Cd2MgZnSeTe3 (Pmm2)

This crystal was built from Cd2Zn2SeTe3 (Pmm2; itself made from CdTe by substitution) by making a 2 + 2 superlattice of Zn and Mg (010) planes (on the ordered crystal's own axes).

Method
VASP relaxed the cell in PBE, with PBE PAW potentials (Mg, Zn, Se, Cd, Te), a 450 eV cutoff, Gaussian smearing of 0.02 eV. That geometry also served for the hybrid HSE06@PBE (GPAW). A copy was also relaxed with the machine-learned potential PET-OMat-S.

Computing times, on virtual CPUs of a shared server
Method | k-points | One run
PBE (VASP) | 6×4×2 | not given
GLLB-SC (GPAW) | 6×4×2 | 4.1 min on 8 CPUs
HSE06@PBE (GPAW) | 3×2×1 | 3.9 min on 4 CPUs
PET-OMat-S | n/a | 1.3 s on 1 CPU
One run is the wall time to compute the 16-atom cell from scratch, at fixed geometry with those k-points, plus any analysis of its bands, orbitals and charges, which differs between methods.

Spin-orbit coupling is left out of the properties listed below, though the crystal holds Te.

Structure
Orthorhombic, Pmm2 (No. 25), with a = 4.506 Å, b = 18.027 Å, c = 6.354 Å
Mg 2h (1/2, 0.3632, 0.510)
Zn 2h (1/2, 0.1273, 0.510)
Se 2h (1/2, 0.2417, 0.736)
Cd 1a (0, 0, 0.010), 1b (0, 1/2, 0.003), 2g (0, 0.2446, 0.977)
Te 2g (0, 0.3692, 0.251), 2g (0, 0.1266, 0.276), 1c (1/2, 0, 0.736), 1d (1/2, 1/2, 0.731)

Mg has 1 Se at 2.62 and 3 Te at 2.79 to 2.84 Å; Zn has 1 Se at 2.51 and 3 Te at 2.70 to 2.71 Å.

Properties
Property | Method and value
Band gap (eV) | PBE gives 0.85, HSE06@PBE gives 1.58
Formation energy (eV/atom) | PBE gives −0.607, PET-OMat-S gives −0.614
Volume per atom (Å³) | PBE gives 32.26, PET-OMat-S gives 32.33
Bulk modulus (GPa) | PET-OMat-S gives 38
Harmonic-mean electron mass (m_e) | PBE gives 0.091
Harmonic-mean hole mass (m_e) | PBE gives 0.25

In PBE the gap is direct in this ordered cell; the valence edge is mainly Te p; the conduction edge is mainly Cd s and Te s.

Stability
At 0 K, PET-OMat-S finds no imaginary vibration in a supercell of 64 atoms.